Relaxed structures from a DFT study of interstitial Si in BP (F-43m)

They can include metastable forms and reference structures, such as a clean host or a free molecule. Learned potentials proposed many of the starting structures, and made any amorphous part.

A periodic cell (B64P64Si, charge +3, atomic moments summing to 0.6 μB), relaxed in r2SCAN:
129
Lattice="-9.0723 0 9.0723 0 9.0723 9.0723 -9.0723 9.0723 0" pbc="T T T"
B -0.007 0.008 0.007
B -2.263 2.264 0.006
B -4.511 4.51 0.034
B -6.832 6.831 0.034
B -2.261 0.01 2.261
B -4.53 2.269 2.267
B -0.007 2.264 2.261
B -6.804 4.537 2.276
B -2.269 4.531 2.267
B -9.072 6.812 2.267
B -4.537 6.803 2.276
B -6.811 9.073 2.267
P -3.405 3.405 3.4
P -5.67 5.669 3.407
P -7.934 7.935 3.402
P -10.206 10.208 3.403
B -4.509 0.035 4.51
B -6.801 2.275 4.537
B -2.27 2.271 4.526
B -9.064 4.539 4.537
B -4.536 4.535 4.535
B -0.034 4.509 4.511
B -11.306 6.832 4.509
B -6.804 6.803 4.536
B -2.276 6.8 4.537
B -9.071 9.071 4.526
B -4.539 9.063 4.537
B -6.832 11.306 4.51
P -5.669 3.406 5.67
P -7.933 5.67 5.671
P -3.408 5.668 5.67
P -10.19 7.947 5.674
P -5.672 7.932 5.671
P -12.465 10.222 5.674
P -7.947 10.19 5.674
P -10.222 12.465 5.674
B -6.831 0.037 6.832
B -9.073 2.268 6.811
B -4.535 2.275 6.802
B -11.304 4.51 6.83
B -6.804 4.536 6.803
B -2.276 4.535 6.802
B -13.578 6.836 6.835
B -9.065 6.805 6.802
B -4.537 6.803 6.803
B -0.036 6.831 6.833
B -11.336 9.077 6.796
B -6.805 9.064 6.802
B -2.267 9.074 6.81
B -9.079 11.335 6.796
B -4.51 11.305 6.831
B -6.835 13.579 6.835
P -7.937 3.404 7.933
P -10.188 5.675 7.945
P -5.67 5.669 7.932
P -7.938 7.937 7.94
P -3.404 7.938 7.931
P -14.737 10.225 7.946
P -10.206 10.204 7.94
P -5.676 10.188 7.944
P -12.474 12.474 7.94
P -10.225 14.737 7.946
P -12.442 7.97 7.973
P -7.97 12.441 7.973
B -6.814 2.269 9.071
B -9.072 4.527 9.071
B -4.538 4.538 9.065
B -11.333 6.794 9.078
B -6.802 6.802 9.066
B -2.269 6.816 9.07
B -13.619 9.08 9.078
B -9.072 9.07 9.071
B -4.526 9.073 9.071
B -11.341 11.34 9.07
B -6.794 11.332 9.08
B -9.08 13.617 9.079
P -10.207 3.403 10.206
P -12.468 5.675 10.22
P -7.947 5.673 10.189
P -14.737 7.944 10.222
P -10.205 7.939 10.206
P -5.673 7.947 10.188
P -17.011 10.208 10.207
P -12.47 10.205 10.206
P -7.941 10.203 10.206
P -3.402 10.208 10.206
P -14.738 12.466 10.189
P -10.207 12.469 10.207
P -5.676 12.468 10.221
P -12.465 14.738 10.188
P -7.945 14.736 10.222
P -10.207 17.013 10.207
B -6.83 4.509 11.305
B -9.078 6.794 11.334
B -4.508 6.832 11.304
B -11.341 9.069 11.34
B -6.794 9.077 11.334
B -13.618 11.334 11.332
B -9.07 11.34 11.341
B -11.335 13.617 11.334
P -14.743 14.744 12.338
P -7.974 7.974 12.441
P -12.439 12.437 12.441
P -10.221 5.674 12.466
P -12.473 7.937 12.474
P -14.738 10.191 12.467
P -10.206 10.204 12.469
P -5.674 10.221 12.466
P -17.02 12.466 12.464
P -7.939 12.472 12.475
P -10.191 14.738 12.466
P -12.464 17.022 12.463
B -6.839 6.84 13.575
B -9.079 9.08 13.62
B -11.331 11.331 13.619
B -13.576 13.576 13.576
P -10.224 7.944 14.737
P -12.469 10.189 14.736
P -7.945 10.224 14.737
P -14.742 12.342 14.743
P -10.189 12.468 14.736
P -17.145 14.745 14.742
Si -14.743 14.746 14.736
P -12.34 14.742 14.743
P -14.744 17.147 14.742
P -10.207 10.207 17.012
P -12.466 12.467 17.018
P -17.021 17.022 17.02
P -14.742 14.743 17.142

A periodic cell (B27P27Si), relaxed in r2SCAN:
55
Lattice="-6.8043 0 6.8043 0 6.8043 6.8043 -6.8043 6.8043 0" pbc="T T T"
B -4.561 4.567 0.023
B -0.15 2.063 2.157
B -2.238 0.066 2.277
B -4.54 2.292 2.284
B -6.821 4.55 2.276
B -2.252 4.532 2.295
B -4.545 6.75 2.258
P -3.398 3.41 3.417
P -5.678 5.66 3.407
P -7.954 7.918 3.418
B -9.062 4.591 4.536
B -2.288 6.809 4.548
B -4.538 0.041 4.559
B -6.823 2.288 4.551
B -4.541 4.538 4.557
B -6.805 6.804 4.555
B -4.527 9.004 4.582
B -9.062 9.088 4.554
B -0.142 4.668 4.706
P -5.679 3.407 5.679
P -7.928 5.677 5.692
P -3.41 5.671 5.684
P -5.693 7.943 5.688
P -10.2 7.961 5.68
P -7.965 10.223 5.704
B -4.562 2.26 6.805
B -6.79 4.535 6.846
B -9.071 6.815 6.824
B -4.54 6.824 6.816
B -0.075 6.795 6.787
B -6.814 9.089 6.822
B -9.092 11.335 6.837
P -12.528 7.827 7.839
P -7.946 3.394 7.941
P -10.195 5.655 7.939
P -3.408 7.972 7.937
P -5.68 10.224 7.947
P -7.966 12.484 7.94
P -5.662 5.703 7.957
P -7.94 7.954 7.952
P -10.229 10.215 7.957
B -4.387 4.725 9.05
B -6.806 6.822 9.1
B -9.073 9.086 9.09
P -12.08 9.307 9.557
P -7.954 5.696 10.221
P -10.192 7.897 10.195
P -5.675 7.967 10.217
P -7.948 10.228 10.211
P -10.138 12.593 10.194
Si -12.149 10.958 10.703
P -10.245 10.277 12.438
P -7.975 7.96 12.464
P -12.523 12.55 12.539
B -9.111 9.112 13.593

A periodic cell (B27P27Si, charge -1, atomic moments summing to 0.5 μB), relaxed in r2SCAN:
55
Lattice="-6.8043 0 6.8043 0 6.8043 6.8043 -6.8043 6.8043 0" pbc="T T T"
B -2.302 2.278 0.033
B -4.555 4.56 0.028
B -4.53 2.306 2.29
B -0.02 2.298 2.304
B -6.811 4.534 2.314
B -9.081 6.82 2.295
B -4.581 6.844 2.271
P -3.31 3.459 3.332
P -5.665 5.688 3.409
P -7.92 7.944 3.415
B -4.357 4.706 4.434
B -9.029 9.084 4.544
B -9.088 4.548 4.565
B -0.01 4.562 4.555
B -11.347 6.821 4.578
B -6.801 6.798 4.57
B -2.329 6.787 4.554
B -4.551 9.086 4.56
P -4.723 3.062 5.115
P -7.95 5.685 5.693
P -3.385 5.699 5.685
P -10.156 7.916 5.698
P -5.676 7.945 5.691
P -7.931 10.221 5.682
Si -6.456 3.022 6.147
B -9.069 6.808 6.825
B -4.55 6.804 6.832
B -0.044 6.814 6.815
B -6.81 9.081 6.835
B -9.073 11.354 6.826
B -6.922 4.665 6.946
B -11.237 9.057 6.875
P -10.222 5.704 7.946
P -12.525 7.995 7.912
P -7.992 3.453 8
P -5.687 5.688 7.967
P -7.94 7.943 7.965
P -3.429 7.948 7.958
P -10.194 10.226 7.964
P -5.677 10.221 7.961
P -7.945 12.481 7.963
B -9.059 4.592 9.071
B -6.789 6.83 9.116
B -9.093 9.087 9.09
B -11.347 11.354 9.094
P -7.946 5.7 10.214
P -10.238 7.944 10.213
P -12.486 10.225 10.226
P -7.983 10.206 10.216
P -10.222 12.491 10.229
P -5.678 7.987 10.256
B -7.028 8.938 11.292
P -8.052 7.881 12.467
P -10.229 10.22 12.497
P -12.491 12.496 12.492

A periodic cell (B27P27Si, charge +1, atomic moments summing to 0.5 μB), relaxed in r2SCAN:
55
Lattice="-6.8043 0 6.8043 0 6.8043 6.8043 -6.8043 6.8043 0" pbc="T T T"
B -4.563 4.58 0.057
B -6.816 6.833 0.054
B -4.557 2.317 2.324
B -6.81 4.584 2.308
B -2.314 4.605 2.345
B -9.078 6.837 2.324
B -6.79 9.085 2.343
P -3.413 3.452 3.437
P -5.665 5.727 3.422
P -7.944 7.98 3.438
B -4.489 4.614 4.541
B -6.776 6.904 4.543
B -4.544 0.047 4.589
B -6.834 2.33 4.612
B -2.271 2.319 4.575
B -9.061 4.565 4.61
B -0.015 4.577 4.578
B -2.302 6.817 4.573
B -4.58 9.094 4.572
P -5.514 3.491 5.665
P -3.407 5.714 5.712
P -7.904 5.876 5.668
P -10.207 7.989 5.703
P -5.678 7.989 5.715
P -7.949 10.251 5.711
Si -7.852 3.545 6.047
B -6.574 4.806 6.712
B -2.276 4.581 6.851
B -4.555 6.838 6.856
B -9.072 6.87 6.867
B -2.378 9.016 6.893
B -11.325 9.124 6.864
B -6.814 9.12 6.851
P -10.209 5.713 7.965
P -5.637 5.755 8.017
P -3.475 7.922 8.012
P -12.489 7.993 7.961
P -7.941 7.992 7.987
P -5.686 10.248 7.983
P -10.205 10.253 7.985
P -7.95 12.513 7.983
P -8.123 3.278 8.209
B -11.347 6.856 9.096
B -6.823 6.854 9.129
B -9.084 9.114 9.113
B -11.343 11.374 9.127
P -7.947 5.71 10.242
P -10.224 7.976 10.242
P -5.687 7.991 10.248
P -7.95 10.246 10.187
P -12.489 10.255 10.242
P -10.21 12.51 10.25
P -7.983 7.891 12.511
P -10.311 10.216 12.513
P -12.488 12.515 12.506

A periodic cell (B27P27Si, charge +1, atomic moments summing to 0.5 μB), relaxed in r2SCAN:
55
Lattice="-6.8043 0 6.8043 0 6.8043 6.8043 -6.8043 6.8043 0" pbc="T T T"
B -2.247 2.288 0.04
B -4.64 6.701 2.147
B -6.745 4.595 2.201
B -4.513 2.285 2.282
B -2.26 4.548 2.287
B -9.055 6.829 2.283
P -3.388 3.413 3.415
P -5.712 5.63 3.389
P -7.927 7.954 3.414
P -4.054 7.289 3.808
B -6.758 2.316 4.532
B -9.025 4.584 4.531
B -4.525 4.534 4.553
B -2.239 6.731 4.614
B -11.317 6.83 4.552
B -6.808 6.815 4.553
B -9.058 9.087 4.554
B -4.611 9.102 4.619
B -6.795 11.35 4.561
P -5.647 3.423 5.689
P -3.393 5.638 5.73
P -7.919 5.694 5.689
P -5.703 7.945 5.732
P -10.187 7.958 5.686
P -7.93 10.214 5.686
B -6.785 0.016 6.802
B -11.327 4.555 6.802
B -6.787 4.555 6.827
B -9.058 6.832 6.831
B -4.524 6.816 6.844
B -11.313 9.088 6.831
B -6.797 9.081 6.833
B -9.061 11.352 6.833
P -10.179 5.668 7.923
P -12.476 7.966 7.922
P -7.906 7.955 7.948
P -10.19 10.241 7.948
P -5.632 10.211 7.925
P -7.932 12.514 7.926
P -7.917 3.421 7.956
P -5.657 5.684 7.962
P -3.386 7.954 7.952
B -8.866 9.279 8.945
B -6.79 6.826 9.099
B -13.594 9.081 9.092
B -11.32 11.355 9.1
P -7.925 5.68 10.208
P -5.645 7.959 10.211
P -12.464 10.219 10.21
P -7.783 10.364 10.15
P -10.187 12.502 10.211
Si -9.395 8.754 10.66
P -7.913 7.984 12.481
P -10.159 10.234 12.483
P -12.455 12.495 12.463

A periodic cell (B27P27Si, charge +3, net moment 1 μB), relaxed in HSE06:
55
Lattice="-6.8043 0 6.8043 0 6.8043 6.8043 -6.8043 6.8043 0" pbc="T T T"
B -2.253 2.251 0.048
B -4.573 4.572 0.048
B -6.815 6.814 0.032
B -2.257 0.038 2.269
B -4.544 2.283 2.287
B -0.038 2.255 2.269
B -2.282 4.54 2.287
B -6.788 4.567 2.269
B -4.569 6.785 2.269
P -3.413 3.411 3.409
P -5.676 5.673 3.416
P -7.954 7.955 3.416
B -2.283 2.283 4.548
B -4.543 4.54 4.547
B -6.815 6.814 4.535
B -4.577 0.034 4.586
B -6.792 2.248 4.586
B -9.062 4.569 4.586
B -0.034 4.575 4.587
B -2.249 6.788 4.587
B -4.569 9.058 4.587
P -5.675 3.416 5.674
P -7.916 5.711 5.695
P -3.42 5.673 5.675
P -5.715 7.916 5.695
P -10.21 7.954 5.675
P -7.955 10.211 5.674
B -4.572 2.253 6.803
B -6.818 4.531 6.814
B -2.254 4.57 6.803
B -9.097 6.81 6.814
B -4.534 6.817 6.813
B -6.812 9.096 6.814
P -10.217 10.216 7.818
P -5.708 5.706 7.906
P -7.922 7.922 7.906
P -7.95 3.419 7.952
P -10.207 5.676 7.951
P -12.489 7.943 7.955
P -3.423 7.951 7.952
P -5.68 10.208 7.952
P -7.945 12.489 7.955
B -4.587 4.589 9.058
B -6.815 6.814 9.098
B -9.043 9.039 9.058
P -7.952 5.675 10.204
P -10.213 7.815 10.22
P -5.678 7.952 10.204
P -12.614 10.219 10.219
Si -10.218 10.215 10.21
P -7.82 10.213 10.22
P -10.221 12.616 10.22
P -7.942 7.941 12.5
P -12.492 12.491 12.5
P -10.217 10.216 12.615

A periodic cell (B27P27Si, charge +2), relaxed in HSE06:
55
Lattice="-6.8043 0 6.8043 0 6.8043 6.8043 -6.8043 6.8043 0" pbc="T T T"
B -0.012 0.011 0.023
B -2.26 2.259 0.048
B -4.567 4.567 0.049
B -2.255 0.046 2.273
B -4.546 2.28 2.286
B -0.045 2.255 2.274
B -2.28 4.543 2.286
B -6.779 4.57 2.272
B -4.572 6.776 2.273
P -3.413 3.411 3.408
P -5.675 5.672 3.418
P -7.955 7.956 3.418
B -6.815 6.813 4.541
B -4.565 0.032 4.577
B -6.793 2.26 4.578
B -2.283 2.283 4.55
B -4.542 4.541 4.551
B -9.059 4.571 4.591
B -0.033 4.564 4.579
B -2.26 6.79 4.578
B -4.572 9.055 4.593
P -5.676 3.415 5.676
P -7.906 5.718 5.698
P -3.418 5.675 5.678
P -5.724 7.908 5.699
P -10.212 7.952 5.676
P -7.953 10.212 5.675
B -4.567 2.258 6.801
B -6.816 4.533 6.816
B -2.258 4.565 6.8
B -9.094 6.812 6.815
B -4.537 6.814 6.816
B -6.814 9.094 6.816
P -10.217 10.217 7.814
P -10.207 5.676 7.95
P -5.7 5.694 7.91
P -7.931 7.932 7.91
P -3.423 7.951 7.949
P -7.951 3.418 7.951
P -12.492 7.942 7.954
P -5.679 10.209 7.95
P -7.943 12.491 7.954
B -4.575 4.582 9.06
B -6.814 6.814 9.093
B -9.052 9.045 9.063
P -7.95 5.677 10.205
P -10.233 7.81 10.217
P -5.68 7.95 10.206
P -12.616 10.202 10.219
Si -10.218 10.21 10.22
P -7.815 10.233 10.219
P -10.203 12.615 10.216
P -7.948 7.948 12.492
P -12.487 12.487 12.492
P -10.219 10.218 12.614

A periodic cell (B27P27Si, charge +1, net moment 1 μB), relaxed in HSE06:
55
Lattice="-6.8043 0 6.8043 0 6.8043 6.8043 -6.8043 6.8043 0" pbc="T T T"
B -4.557 4.517 0.041
B -2.171 0.098 2.151
B -0.06 2.209 2.202
B -4.544 2.257 2.288
B -6.816 4.529 2.288
B -2.29 4.517 2.281
B -4.556 6.783 2.281
P -3.417 3.393 3.414
P -5.68 5.656 3.414
P -7.9 7.977 3.383
P -9.56 6.316 3.815
B -0.045 4.488 4.53
B -4.585 9.027 4.529
B -4.57 0.077 4.616
B -6.814 2.258 4.562
B -8.994 4.503 4.619
B -4.552 4.521 4.557
B -6.804 6.795 4.551
B -2.29 6.783 4.554
B -9.083 9.073 4.551
P -5.68 3.393 5.689
P -7.906 5.664 5.73
P -3.421 5.652 5.683
P -5.688 7.912 5.69
P -10.215 7.971 5.729
P -7.965 10.189 5.69
B -6.813 4.53 6.833
B -9.085 6.793 6.843
B -4.549 6.775 6.833
B -0.019 6.787 6.803
B -11.349 9.062 6.833
B -6.822 9.055 6.824
B -2.284 9.055 6.803
B -9.102 11.328 6.833
P -7.973 3.396 7.923
P -5.706 5.655 7.948
P -12.482 7.903 7.924
P -3.43 7.942 7.924
P -10.222 10.17 7.948
P -7.935 12.448 7.923
P -10.222 5.655 7.953
P -7.951 7.926 7.961
P -5.692 10.186 7.956
B -4.744 4.33 8.944
B -6.82 6.784 9.1
B -9.093 9.057 9.101
P -12.631 10.05 10.146
P -7.966 5.65 10.21
P -10.227 7.911 10.211
P -5.685 7.931 10.207
P -7.946 10.192 10.208
Si -11.016 11.664 10.657
P -7.956 7.921 12.468
P -10.254 10.18 12.484
P -12.502 12.428 12.483

A periodic cell (B27P27Si), relaxed in HSE06:
55
Lattice="-6.8043 0 6.8043 0 6.8043 6.8043 -6.8043 6.8043 0" pbc="T T T"
B -4.559 4.518 0.041
B -2.156 0.108 2.147
B -0.048 2.223 2.211
B -2.29 4.522 2.281
B -4.552 6.784 2.281
P -3.418 3.392 3.412
P -5.68 5.655 3.412
P -7.894 7.983 3.376
P -9.559 6.309 3.786
B -0.043 4.497 4.541
B -6.803 6.797 4.548
B -4.577 9.033 4.539
B -9.081 9.072 4.547
B -4.596 0.07 4.632
B -6.817 2.253 4.566
B -8.995 4.482 4.625
B -4.553 4.519 4.559
B -2.288 6.786 4.559
P -5.683 3.389 5.692
P -7.913 5.66 5.711
P -3.421 5.652 5.688
P -5.685 7.912 5.685
P -10.22 7.96 5.71
P -7.967 10.19 5.686
B -6.823 4.534 6.828
B -9.086 6.791 6.834
B -4.551 6.776 6.836
B -11.345 9.05 6.829
B -6.823 9.054 6.822
B -2.305 9.067 6.812
B -9.102 11.324 6.837
B -6.819 13.57 6.816
P -7.975 3.394 7.927
P -5.708 5.648 7.941
P -10.224 5.653 7.95
P -12.485 7.902 7.928
P -3.427 7.941 7.931
P -10.229 10.167 7.941
P -7.937 12.448 7.932
P -7.953 7.923 7.957
P -5.688 10.188 7.953
B -4.723 4.349 8.924
B -6.819 6.781 9.099
B -9.095 9.058 9.099
B -4.55 9.056 9.093
B -6.818 11.326 9.093
P -7.965 5.65 10.216
P -10.228 7.914 10.216
P -5.685 7.927 10.215
P -12.611 10.073 10.158
P -7.946 10.19 10.214
Si -11.021 11.665 10.649
P -7.959 7.92 12.487
P -10.245 10.19 12.477
P -12.502 12.441 12.485

A periodic cell (B27P27Si, charge -1, net moment 1 μB), relaxed in HSE06:
55
Lattice="-6.8043 0 6.8043 0 6.8043 6.8043 -6.8043 6.8043 0" pbc="T T T"
Si -7.218 6.38 1.518
B -2.264 0.112 2.347
B -4.495 2.309 2.276
B -6.676 4.545 2.36
P -3.36 3.442 3.415
P -5.589 5.71 3.441
P -7.9 8.003 3.431
B -6.784 2.324 4.536
B -11.289 6.823 4.535
B -9.034 4.576 4.55
B -4.486 4.595 4.56
B -6.756 6.851 4.567
B -9.015 9.113 4.557
P -5.642 3.449 5.655
P -7.898 5.71 5.671
P -3.381 5.708 5.656
P -10.16 7.965 5.655
P -5.629 7.983 5.687
P -7.901 10.232 5.655
B -6.634 0.165 6.647
B -2.414 4.399 6.649
B -9.027 2.304 6.814
B -4.518 2.286 6.755
B -11.303 4.582 6.814
B -6.769 4.577 6.81
B -9.031 6.841 6.81
B -4.487 6.839 6.824
B -6.773 9.128 6.825
P -7.897 3.443 7.94
P -10.164 5.712 7.941
P -5.634 5.704 7.938
P -12.381 8.03 7.905
P -7.906 7.979 7.939
P -3.352 7.976 7.945
P -10.28 10.138 7.901
P -5.63 10.26 7.946
P -8.678 11.725 8.28
B -9.034 4.574 9.086
B -4.522 4.552 9.072
B -6.766 6.846 9.081
B -11.289 6.851 9.082
B -13.564 9.118 9.08
B -9.055 9.094 9.072
P -7.9 5.71 10.211
P -10.166 7.966 10.216
P -5.631 7.979 10.211
P -12.451 10.246 10.215
P -7.9 10.238 10.207
P -10.184 12.509 10.207
B -9.028 6.837 11.36
B -11.302 9.112 11.351
B -13.578 11.385 11.359
P -7.893 7.997 12.453
P -10.165 10.248 12.476
P -12.414 12.519 12.452

A periodic cell (B27P27Si, charge +4), relaxed in HSE06:
55
Lattice="-6.8043 0 6.8043 0 6.8043 6.8043 -6.8043 6.8043 0" pbc="T T T"
B -2.244 2.243 0.045
B -4.58 4.579 0.044
B -6.815 6.814 0.042
B -2.257 0.028 2.265
B -4.544 2.283 2.288
B -0.028 2.256 2.264
B -2.283 4.54 2.289
B -6.799 4.566 2.267
B -4.567 6.795 2.267
P -3.413 3.41 3.408
P -5.676 5.673 3.416
P -7.955 7.955 3.415
B -2.283 2.284 4.546
B -4.541 4.539 4.544
B -6.816 6.814 4.528
B -4.587 0.034 4.595
B -6.791 2.24 4.595
B -9.067 4.563 4.581
B -0.033 4.583 4.593
B -2.24 6.787 4.594
B -4.564 9.065 4.581
P -5.674 3.419 5.674
P -7.928 5.701 5.69
P -3.422 5.672 5.675
P -5.702 7.926 5.689
P -10.21 7.955 5.673
P -7.954 10.21 5.674
B -4.573 2.252 6.806
B -6.823 4.527 6.812
B -2.253 4.571 6.806
B -9.101 6.807 6.811
B -4.529 6.822 6.812
B -6.808 9.099 6.812
P -10.217 10.215 7.832
P -5.715 5.714 7.902
P -7.914 7.912 7.902
P -7.952 3.419 7.955
P -10.208 5.675 7.954
P -12.485 7.945 7.954
P -3.421 7.952 7.955
P -5.679 10.21 7.954
P -7.948 12.485 7.953
B -4.594 4.592 9.055
B -6.814 6.814 9.102
B -9.036 9.035 9.054
P -7.952 5.675 10.204
P -10.192 7.824 10.218
P -5.677 7.953 10.205
P -12.607 10.24 10.216
Si -10.218 10.217 10.213
P -7.83 10.19 10.218
P -10.242 12.61 10.217
P -7.935 7.933 12.505
P -12.5 12.498 12.507
P -10.216 10.215 12.613

A periodic cell (B27P27Si, charge -2), relaxed in HSE06:
55
Lattice="-6.8043 0 6.8043 0 6.8043 6.8043 -6.8043 6.8043 0" pbc="T T T"
B -2.267 2.29 0.054
B -4.521 4.558 0.051
B -0.221 2.059 2.076
B -4.524 2.29 2.319
B -2.248 4.549 2.308
B -6.792 4.556 2.319
B -4.561 6.814 2.297
B -9.018 6.852 2.335
P -3.382 3.424 3.443
P -5.656 5.69 3.443
P -7.915 7.947 3.443
B -6.796 2.288 4.582
B -9.05 4.561 4.597
B -4.524 4.553 4.589
B -11.326 6.825 4.577
B -6.77 6.836 4.594
B -9.041 9.097 4.574
B -0.088 4.645 4.663
B -4.422 9.05 4.747
P -5.657 3.417 5.71
P -7.91 5.69 5.712
P -3.387 5.707 5.702
P -10.198 7.969 5.679
P -5.641 7.966 5.729
P -7.929 10.241 5.703
B -9.065 6.835 6.84
B -11.348 9.085 6.847
B -6.796 9.1 6.848
B -9.024 11.381 6.837
B -6.841 13.556 6.792
B -6.784 4.541 6.87
B -4.526 6.84 6.859
P -7.972 3.389 7.936
P -12.533 7.804 7.861
P -10.157 10.27 7.928
P -10.198 5.694 7.975
P -5.637 5.712 7.966
P -7.938 7.973 7.977
P -3.381 7.959 7.988
P -5.654 10.233 7.978
P -7.925 12.487 7.973
P -12.245 9.756 8.998
B -4.434 4.689 9.055
B -6.79 6.827 9.11
B -9.076 9.127 9.108
P -7.934 5.695 10.236
P -10.258 8.013 10.223
P -5.657 7.958 10.242
P -7.931 10.231 10.244
P -10.148 12.533 10.244
Si -12.081 10.656 10.834
B -9.097 6.852 11.335
P -7.952 7.951 12.49
P -12.487 12.506 12.515
P -10.143 10.208 12.568

A periodic cell (B27P27Si, charge +3, net moment 1 μB), relaxed in DD-RSH-CAM:
55
Lattice="-6.8043 0 6.8043 0 6.8043 6.8043 -6.8043 6.8043 0" pbc="T T T"
B -2.253 2.251 0.048
B -4.573 4.572 0.048
B -6.815 6.814 0.032
B -2.257 0.038 2.269
B -4.544 2.283 2.287
B -0.038 2.255 2.269
B -2.282 4.54 2.287
B -6.788 4.567 2.269
B -4.569 6.785 2.269
P -3.413 3.411 3.409
P -5.676 5.673 3.416
P -7.954 7.955 3.416
B -2.283 2.283 4.548
B -4.543 4.54 4.547
B -6.815 6.814 4.535
B -4.577 0.034 4.586
B -6.792 2.248 4.586
B -9.062 4.569 4.586
B -0.034 4.575 4.587
B -2.249 6.788 4.587
B -4.569 9.058 4.587
P -5.675 3.416 5.674
P -7.916 5.711 5.695
P -3.42 5.673 5.675
P -5.715 7.916 5.695
P -10.21 7.954 5.675
P -7.955 10.211 5.674
B -4.572 2.253 6.803
B -6.818 4.531 6.814
B -2.254 4.57 6.803
B -9.097 6.81 6.814
B -4.534 6.817 6.813
B -6.812 9.096 6.814
P -10.217 10.216 7.818
P -5.708 5.706 7.906
P -7.922 7.922 7.906
P -7.95 3.419 7.952
P -10.207 5.676 7.951
P -12.489 7.943 7.955
P -3.423 7.951 7.952
P -5.68 10.208 7.952
P -7.945 12.489 7.955
B -4.587 4.589 9.058
B -6.815 6.814 9.098
B -9.043 9.039 9.058
P -7.952 5.675 10.204
P -10.213 7.815 10.22
P -5.678 7.952 10.204
P -12.614 10.219 10.219
Si -10.218 10.215 10.21
P -7.82 10.213 10.22
P -10.221 12.616 10.22
P -7.942 7.941 12.5
P -12.492 12.491 12.5
P -10.217 10.216 12.615

A periodic cell (B27P27Si, charge +2), relaxed in DD-RSH-CAM:
55
Lattice="-6.8043 0 6.8043 0 6.8043 6.8043 -6.8043 6.8043 0" pbc="T T T"
B -0.012 0.011 0.023
B -2.26 2.259 0.048
B -4.567 4.567 0.049
B -2.255 0.046 2.273
B -4.546 2.28 2.286
B -0.045 2.255 2.274
B -2.28 4.543 2.286
B -6.779 4.57 2.272
B -4.572 6.776 2.273
P -3.413 3.411 3.408
P -5.675 5.672 3.418
P -7.955 7.956 3.418
B -6.815 6.813 4.541
B -4.565 0.032 4.577
B -6.793 2.26 4.578
B -2.283 2.283 4.55
B -4.542 4.541 4.551
B -9.059 4.571 4.591
B -0.033 4.564 4.579
B -2.26 6.79 4.578
B -4.572 9.055 4.593
P -5.676 3.415 5.676
P -7.906 5.718 5.698
P -3.418 5.675 5.678
P -5.724 7.908 5.699
P -10.212 7.952 5.676
P -7.953 10.212 5.675
B -4.567 2.258 6.801
B -6.816 4.533 6.816
B -2.258 4.565 6.8
B -9.094 6.812 6.815
B -4.537 6.814 6.816
B -6.814 9.094 6.816
P -10.217 10.217 7.814
P -10.207 5.676 7.95
P -5.7 5.694 7.91
P -7.931 7.932 7.91
P -3.423 7.951 7.949
P -7.951 3.418 7.951
P -12.492 7.942 7.954
P -5.679 10.209 7.95
P -7.943 12.491 7.954
B -4.575 4.582 9.06
B -6.814 6.814 9.093
B -9.052 9.045 9.063
P -7.95 5.677 10.205
P -10.233 7.81 10.217
P -5.68 7.95 10.206
P -12.616 10.202 10.219
Si -10.218 10.21 10.22
P -7.815 10.233 10.219
P -10.203 12.615 10.216
P -7.948 7.948 12.492
P -12.487 12.487 12.492
P -10.219 10.218 12.614

A periodic cell (B27P27Si, charge +1, net moment 1 μB), relaxed in DD-RSH-CAM:
55
Lattice="-6.8043 0 6.8043 0 6.8043 6.8043 -6.8043 6.8043 0" pbc="T T T"
B -4.557 4.516 0.042
B -2.173 0.095 2.149
B -0.061 2.208 2.202
B -4.545 2.257 2.288
B -6.816 4.528 2.288
B -2.29 4.517 2.281
B -4.556 6.782 2.281
P -3.417 3.393 3.414
P -5.68 5.656 3.414
P -7.902 7.975 3.383
P -9.556 6.32 3.82
B -0.045 4.488 4.53
B -4.585 9.028 4.529
B -4.572 0.077 4.616
B -6.814 2.258 4.562
B -8.995 4.501 4.619
B -4.552 4.521 4.557
B -6.804 6.795 4.551
B -2.289 6.783 4.554
B -9.083 9.073 4.551
P -5.68 3.393 5.689
P -7.907 5.664 5.729
P -3.421 5.652 5.683
P -5.688 7.913 5.688
P -10.215 7.97 5.728
P -7.965 10.189 5.689
B -6.813 4.531 6.833
B -9.085 6.793 6.843
B -4.548 6.776 6.832
B -0.019 6.788 6.804
B -11.348 9.062 6.833
B -6.822 9.055 6.823
B -2.284 9.055 6.804
B -9.102 11.328 6.832
P -7.973 3.397 7.923
P -5.705 5.657 7.947
P -12.482 7.903 7.924
P -3.431 7.942 7.924
P -10.22 10.171 7.948
P -7.935 12.447 7.923
P -10.222 5.655 7.953
P -7.951 7.926 7.96
P -5.692 10.186 7.955
B -4.742 4.332 8.943
B -6.82 6.784 9.1
B -9.093 9.057 9.1
P -12.63 10.051 10.144
P -7.966 5.651 10.21
P -10.226 7.911 10.21
P -5.686 7.931 10.206
P -7.946 10.192 10.207
Si -11.017 11.663 10.664
P -7.956 7.921 12.468
P -10.255 10.179 12.484
P -12.502 12.428 12.484
